Relaxed structures: CdSiP2

Superlattices of CdSiP2 and CdSiAs2 were built with (001) interfaces. Each has n planes of P and then n of As, and n was varied. Each stands free: its atoms and lattice relaxed, so the two kinds of layer share one in-plane lattice. The two pure crystals are given unstrained, in the same structure.

CdSiAsP (I212121), 1 + 1 superlattice, relaxed in HSE06 (VASP):
{"group": "I2_12_12_1", "cell": {"a": 5.761, "b": 5.84, "c": 10.71}, "sites": [["As", "4a", 0.2104, 0.5, 0.25], ["Cd", "4c", 0, 0.25, 0.618], ["P", "4b", 0.25, 0.0492, 0], ["Si", "4c", 0, 0.25, 0.1205]]}

CdSiAsP (I212121), 1 + 1 superlattice, relaxed in PBEsol (VASP):
{"group": "I2_12_12_1", "cell": {"a": 5.72, "b": 5.803, "c": 10.746}, "sites": [["As", "4a", 0.2154, 0, 0.75], ["Cd", "4c", 0, 0.25, 0.3833], ["P", "4b", 0.25, 0.4543, 0], ["Si", "4c", 0, 0.25, 0.8793]]}

CdSiAsP (I212121), 1 + 1 superlattice, relaxed in r2SCAN (VASP):
{"group": "I2_12_12_1", "cell": {"a": 5.762, "b": 5.844, "c": 10.709}, "sites": [["As", "4a", 0.2113, 0, 0.75], ["Cd", "4c", 0, 0.25, 0.3826], ["P", "4b", 0.25, 0.4509, 0], ["Si", "4c", 0, 0.25, 0.8794]]}

CdSiAsP (P-4), 2 + 2 superlattice, relaxed in PBEsol (VASP):
{"group": "P-4", "cell": {"a": 5.765, "c": 10.737}, "sites": [["As", "4h", 0.2151, 0.7514, 0.6308], ["Cd", "1a", 0, 0, 0], ["Cd", "1d", 0.5, 0.5, 0.5], ["Cd", "2g", 0, 0.5, 0.2351], ["P", "4h", 0.2489, 0.2956, 0.8808], ["Si", "1b", 0, 0, 0.5], ["Si", "1c", 0.5, 0.5, 0], ["Si", "2g", 0, 0.5, 0.7598]]}

CdSiAsP (P-4), 2 + 2 superlattice, relaxed in r2SCAN (VASP):
{"group": "P-4", "cell": {"a": 5.806, "c": 10.701}, "sites": [["As", "4h", 0.2113, 0.7511, 0.6306], ["Cd", "1a", 0, 0, 0], ["Cd", "1d", 0.5, 0.5, 0.5], ["Cd", "2g", 0, 0.5, 0.236], ["P", "4h", 0.2491, 0.2992, 0.8806], ["Si", "1b", 0, 0, 0.5], ["Si", "1c", 0.5, 0.5, 0], ["Si", "2g", 0, 0.5, 0.7598]]}
